Computed properties of Mg3Cu2O5 (R-3m)

This crystal was built from Mg3Zn2O5 (R-3m; itself made from MgO by substitution) by replacing Zn by Cu.

How was it computed?
Structure relaxed by PBEsol in the program VASP. Also run on that structure: all-electron LDA (FLEUR). Relaxed separately: the machine-learned potential MACE-MPA-0.

Computing times, on virtual CPUs of a shared server
Method | k-points | One run
PBEsol (VASP) | 13×13×13 | not given
LDA (FLEUR) | 13×13×13 | 26 min on 8 CPUs
MACE-MPA-0 | n/a | under 1 s on 1 CPU
One run is the wall time to compute the 10-atom cell from scratch, at fixed geometry with those k-points, plus any analysis of its bands, orbitals and charges, which differs between methods.

A machine-learned potential finds that this structure, once disturbed, distorts and gains at least 72 meV per atom. The density of states is a broadened average over interpolated bands, and can be 20% or more from the value at the Fermi level itself. PBEsol often misses the gap of magnetic compounds like this one. The spins were started parallel, and another order may lie lower.

Where are the atoms?
The crystal is trigonal, R-3m (No. 166, hexagonal axes), with a = 2.992 Å, c = 36.142 Å. Its sites are O 6c (0, 0, 0.1990), 6c (0, 0, 0.3994), 3a (0, 0, 0); Mg 3b (0, 0, 1/2), 6c (0, 0, 0.2997); Cu 6c (0, 0, 0.1001).

What is known of its stability?
At 0 K, MACE-MPA-0 finds it unstable against strain.

What does the calculation predict?
Formation energy (eV/atom): PBEsol gives −1.815, MACE-MPA-0 gives −1.851
Spin moment per atom (μB): PBEsol gives 0.20, LDA gives 0.00
Volume per atom (Å³): PBEsol gives 9.34, MACE-MPA-0 gives 9.71
Density of states at E_F (states/eV per atom): PBEsol gives 0.70, LDA gives 1.20

It has no band gap in PBEsol, and the states at the Fermi level are mainly Cu d and O p.